Relaxed structures: LaYAu4

The outermost plane of Au on both faces of a (101) film of LaYAu4 was replaced by Cu, Pd or Ag. The film has 18 atoms in its cell. They relaxed, at the in-plane lattice that an earlier step gave it.

A (101) film of LaYAu4, about 10 Å thick, relaxed in PBEsol:
18
Lattice="9.9272 0 0 0 3.7464 0 0 0 22.3008" pbc="T T F"
Au 5.5 0 6.782
Au 0.807 1.873 6.768
La 8.559 0 7.548
Y 3.579 1.873 7.8
Au 6.381 1.873 8.805
Au 1.482 0 8.896
Au 9.286 1.873 9.942
Au 4.198 0 10.077
La 7.085 0 11.15
Y 2.121 1.873 11.15
Au 0.045 0 12.224
Au 4.884 1.873 12.359
Au 2.76 0 13.404
Au 7.789 1.873 13.496
Y 0.664 1.873 14.501
La 5.611 0 14.753
Au 8.67 0 15.518
Au 3.435 1.873 15.533

A (101) film of LaYAu4, about 10 Å thick, relaxed in r2SCAN:
18
Lattice="9.9272 0 0 0 3.7464 0 0 0 22.3008" pbc="T T F"
Au 0.829 1.873 6.524
Au 5.471 0 6.595
La 8.61 0 7.457
Y 3.594 1.873 7.729
Au 6.404 1.873 8.719
Au 1.5 0 8.837
Au 9.292 1.873 9.899
Au 4.198 0 10.045
La 7.085 0 11.15
Y 2.121 1.873 11.15
Au 0.045 0 12.256
Au 4.878 1.873 12.402
Au 2.743 0 13.464
Au 7.765 1.873 13.582
Y 0.649 1.873 14.572
La 5.56 0 14.844
Au 8.699 0 15.706
Au 3.413 1.873 15.777

A (101) film of LaYAu4, about 10 Å thick, with Cu for the outermost Au, relaxed in PBEsol:
18
Lattice="9.9272 0 0 0 3.7464 0 0 0 21.765" pbc="T T F"
Cu 5.549 0 6.958
Cu 0.752 1.873 6.985
La 8.536 0 7.254
Y 3.563 1.873 7.555
Au 6.402 1.873 8.494
Au 1.498 0 8.581
Au 9.288 1.873 9.659
Au 4.204 0 9.811
La 7.085 0 10.883
Y 2.121 1.873 10.883
Au 0.038 0 11.954
Au 4.882 1.873 12.106
Au 2.745 0 13.184
Au 7.768 1.873 13.271
Y 0.68 1.873 14.21
La 5.634 0 14.511
Cu 8.621 0 14.807
Cu 3.491 1.873 14.78

A (101) film of LaYAu4, about 10 Å thick, with Cu for the outermost Au, relaxed in r2SCAN:
18
Lattice="9.9272 0 0 0 3.7464 0 0 0 21.765" pbc="T T F"
Cu 5.589 0 6.83
Cu 0.803 1.873 6.847
La 8.585 0 7.142
Y 3.602 1.873 7.481
Au 6.434 1.873 8.406
Au 1.522 0 8.501
Au 9.292 1.873 9.615
Au 4.201 0 9.783
La 7.085 0 10.883
Y 2.121 1.873 10.883
Au 0.041 0 11.982
Au 4.878 1.873 12.15
Au 2.721 0 13.264
Au 7.736 1.873 13.359
Y 0.641 1.873 14.284
La 5.585 0 14.623
Cu 8.581 0 14.935
Cu 3.439 1.873 14.918

A (101) film of LaYAu4, about 10 Å thick, with Pd for the outermost Au, relaxed in PBEsol:
18
Lattice="9.9272 0 0 0 3.7464 0 0 0 21.765" pbc="T T F"
Pd 5.43 0 6.818
Pd 0.569 1.873 6.84
La 8.448 0 7.218
Y 3.494 1.873 7.502
Au 6.368 1.873 8.573
Au 1.439 0 8.66
Au 9.261 1.873 9.647
Au 4.198 0 9.745
La 7.085 0 10.883
Y 2.121 1.873 10.883
Au 0.045 0 12.02
Au 4.909 1.873 12.118
Au 2.804 0 13.105
Au 7.802 1.873 13.193
Y 0.749 1.873 14.263
La 5.722 0 14.547
Pd 8.74 0 14.947
Pd 3.674 1.873 14.925

A (101) film of LaYAu4, about 10 Å thick, with Pd for the outermost Au, relaxed in r2SCAN:
18
Lattice="9.9272 0 0 0 3.7464 0 0 0 21.765" pbc="T T F"
Pd 5.445 0 6.658
Pd 0.61 1.873 6.685
La 8.464 0 7.129
Y 3.513 1.873 7.422
Au 6.362 1.873 8.495
Au 1.444 0 8.583
Au 9.264 1.873 9.588
Au 4.193 0 9.703
La 7.085 0 10.883
Y 2.121 1.873 10.883
Au 0.05 0 12.062
Au 4.906 1.873 12.177
Au 2.798 0 13.182
Au 7.808 1.873 13.271
Y 0.73 1.873 14.343
La 5.705 0 14.636
Pd 8.725 0 15.107
Pd 3.633 1.873 15.08

A (101) film of LaYAu4, about 10 Å thick, with Ag for the outermost Au, relaxed in PBEsol:
18
Lattice="9.9272 0 0 0 3.7464 0 0 0 21.765" pbc="T T F"
Ag 5.588 0 6.432
Ag 0.933 1.873 6.436
La 8.574 0 7.33
Y 3.612 1.873 7.62
Au 6.402 1.873 8.463
Au 1.503 0 8.552
Au 9.312 1.873 9.665
Au 4.214 0 9.832
La 7.085 0 10.883
Y 2.121 1.873 10.883
Au 0.029 0 11.933
Au 4.858 1.873 12.1
Au 2.739 0 13.213
Au 7.768 1.873 13.302
Y 0.63 1.873 14.145
La 5.596 0 14.435
Ag 8.582 0 15.333
Ag 3.31 1.873 15.329

A (101) film of LaYAu4, about 10 Å thick, with Ag for the outermost Au, relaxed in r2SCAN:
18
Lattice="9.9272 0 0 0 3.7464 0 0 0 21.765" pbc="T T F"
Ag 0.979 1.873 6.223
Ag 5.587 0 6.254
La 8.615 0 7.243
Y 3.637 1.873 7.554
Au 6.429 1.873 8.375
Au 1.527 0 8.474
Au 9.315 1.873 9.633
Au 4.211 0 9.806
La 7.085 0 10.883
Y 2.121 1.873 10.883
Au 0.032 0 11.959
Au 4.855 1.873 12.132
Au 2.716 0 13.291
Au 7.741 1.873 13.39
Y 0.605 1.873 14.211
La 5.555 0 14.522
Ag 8.583 0 15.511
Ag 3.264 1.873 15.542
